Relaxed structures: Bi2Sb2STe5

In a sheet of Bi2Sb2STe5, every Bi atom was replaced by As or In. Each began in the structure of Bi2Sb2STe5, and the atoms and the in-plane lattice relaxed within its symmetry.

A sheet of Bi2Sb2STe5, relaxed in PBE (our DFT code):
10
Lattice="4.3151 0 0 0 7.4714 0 0 0 20.4739" pbc="T T F"
Te 2.158 1.34 6.509
Te 0 4.916 6.464
Bi 2.158 6.238 8.164
Sb 0 2.492 8.291
Te 0 0.025 10.324
Te 2.158 3.745 10.254
Bi 2.158 1.304 12.322
Sb 0 4.851 12.398
S 0 2.595 13.646
Te 2.158 6.115 14.057

A sheet of Bi2Sb2STe5, relaxed in PBEsol+D3(BJ) (VASP):
10
Lattice="4.1711 0 0 0 7.2175 0 0 0 20.4739" pbc="T T F"
Te 2.086 1.297 6.523
Te 0 4.743 6.489
Bi 2.086 6.028 8.227
Sb 0 2.411 8.308
Te 0 0.006 10.326
Te 2.086 3.616 10.257
Bi 2.086 1.252 12.327
Sb 0 4.714 12.31
S 0 2.506 13.64
Te 2.086 5.906 14.023

A sheet of Bi2Sb2STe5, relaxed in optB88-vdW (CP2K):
10
Lattice="4.3507 0 0 0 7.5225 0 0 0 20.4739" pbc="T T F"
Te 2.175 1.338 6.432
Te 0 4.963 6.393
Bi 2.175 6.283 8.128
Sb 0 2.507 8.251
Te 0 0.017 10.326
Te 2.175 3.774 10.252
Bi 2.175 1.31 12.356
Sb 0 4.893 12.439
S 0 2.599 13.713
Te 2.175 6.167 14.139

A sheet of As2Sb2STe5, unstable to distortion according to a learned potential, relaxed in PBE (our DFT code):
10
Lattice="4.1389 0 0 0 7.1521 0 0 0 19.9497" pbc="T T F"
Te 2.069 1.075 6.311
Te 0 4.922 6.397
As 2.069 5.978 7.972
Sb 0 2.341 8.092
Te 2.069 3.627 9.98
Te 0 0 10.067
As 2.069 1.206 11.876
Sb 0 4.631 12.101
S 0 2.243 13.146
Te 2.069 6.162 13.673

A sheet of As2Sb2STe5, unstable to distortion according to a learned potential, relaxed in optB88-vdW (CP2K):
10
Lattice="4.1794 0 0 0 7.2069 0 0 0 19.9497" pbc="T T F"
Te 2.09 1.124 6.235
Te 0 4.927 6.28
As 2.09 6.052 7.814
Sb 0 2.36 8.122
Te 2.09 3.663 10.002
Te 0 7.194 10.066
As 2.09 1.227 11.86
Sb 0 4.651 12.226
S 0 2.248 13.231
Te 2.09 6.192 13.779

A sheet of In2Sb2STe5, relaxed in PBE (our DFT code):
10
Lattice="4.2314 0 0 0 7.3954 0 0 0 20.2532" pbc="T T F"
Te 2.116 1.197 6.286
Te 0 4.829 6.507
Sb 0 2.36 8.012
In 2.116 6.236 8.049
Te 0 7.123 9.937
Te 2.116 3.332 10.292
Sb 0 4.916 12.011
In 2.116 1.639 12.658
S 0 2.679 13.72
Te 2.116 6.363 13.654

A sheet of In2Sb2STe5, relaxed in PBEsol+D3(BJ) (VASP):
10
Lattice="4.0919 0 0 0 7.0197 0 0 0 20.2532" pbc="T T F"
Te 2.046 1.134 6.428
Te 0 4.763 6.578
Sb 0 2.341 8.104
In 2.046 5.884 8.254
Te 2.046 3.463 10.129
Te 0 7.008 10.171
Sb 0 4.587 12.108
In 2.046 1.238 12.173
S 0 2.314 13.377
Te 2.046 5.875 13.805

A sheet of In2Sb2STe5, relaxed in optB88-vdW (CP2K):
10
Lattice="4.2581 0 0 0 7.4192 0 0 0 20.2532" pbc="T T F"
Te 2.129 1.179 6.222
Te 0 4.906 6.468
Sb 0 2.395 7.947
In 2.129 6.268 8.082
Te 0 7.191 9.978
Te 2.129 3.358 10.278
Sb 0 4.926 12.054
In 2.129 1.592 12.626
S 0 2.634 13.722
Te 2.129 6.358 13.75

A sheet of In2Sb2STe5, held on the lattice of Bi2Sb2STe5, relaxed in PBE (our DFT code):
10
Lattice="4.3154 0 0 0 7.4721 0 0 0 20.4739" pbc="T T F"
Te 2.158 1.22 6.475
Te 0 4.877 6.698
Sb 0 2.39 8.179
In 2.158 6.31 8.209
Te 0 7.196 10.081
Te 2.158 3.387 10.409
Sb 0 4.965 12.118
In 2.158 1.657 12.754
Te 2.158 6.431 13.715
S 0 2.664 13.791

A sheet of In2Sb2STe5, held on the lattice of Bi2Sb2STe5, relaxed in optB88-vdW (CP2K):
10
Lattice="4.3508 0 0 0 7.5223 0 0 0 20.4739" pbc="T T F"
Te 2.175 1.205 6.414
Te 0 4.956 6.654
Sb 0 2.429 8.119
In 2.175 6.36 8.226
Te 0 7.277 10.11
Te 2.175 3.411 10.405
Sb 0 4.999 12.151
In 2.175 1.631 12.748
S 0 2.645 13.804
Te 2.175 6.46 13.799
